Relaxed structures: LiAg

Films of LiAg with (110) faces were cut to different thicknesses. Each has the bulk's composition, and bare surfaces. The in-plane lattice was held at the bulk's, and all atoms relaxed.

The (110) surface of LiAg (Pm-3m), 4.4 Å film, relaxed in PBEsol (Quantum ESPRESSO):
4
Lattice="3.1095 0 0 0 4.3975 0 0 0 15.1986" pbc="T T F"
Li 1.555 0 6.182
Ag 0 2.199 6.766
Ag 0 0 8.432
Li 1.555 2.199 9.016

The (110) surface of LiAg (Pm-3m), 8.8 Å film, relaxed in PBEsol (Quantum ESPRESSO):
8
Lattice="3.1095 0 0 0 4.3975 0 0 0 19.5958" pbc="T T F"
Li 1.555 0 6.22
Ag 0 2.199 6.708
Ag 0 0 8.542
Li 1.555 2.199 8.833
Li 1.555 0 10.763
Ag 0 2.199 11.053
Ag 0 0 12.887
Li 1.555 2.199 13.375

The (110) surface of LiAg (Pm-3m), 13.2 Å film, relaxed in PBEsol (Quantum ESPRESSO):
12
Lattice="3.1095 0 0 0 4.3975 0 0 0 23.9931" pbc="T T F"
Li 1.555 0 6.25
Ag 0 2.199 6.704
Ag 0 0 8.584
Li 1.555 2.199 8.797
Li 1.555 0 10.81
Ag 0 2.199 10.979
Ag 0 0 13.014
Li 1.555 2.199 13.183
Li 1.555 0 15.196
Ag 0 2.199 15.409
Ag 0 0 17.289
Li 1.555 2.199 17.743

The (110) surface of LiAg (Pm-3m), 17.6 Å film, relaxed in PBEsol (Quantum ESPRESSO):
16
Lattice="3.1095 0 0 0 4.3975 0 0 0 28.3903" pbc="T T F"
Li 1.555 0 6.249
Ag 0 2.199 6.701
Ag 0 0 8.591
Li 1.555 2.199 8.786
Li 1.555 0 10.829
Ag 0 2.199 10.95
Ag 0 0 13.056
Li 1.555 2.199 13.139
Li 1.555 0 15.251
Ag 0 2.199 15.334
Ag 0 0 17.44
Li 1.555 2.199 17.561
Li 1.555 0 19.604
Ag 0 2.199 19.8
Ag 0 0 21.689
Li 1.555 2.199 22.141
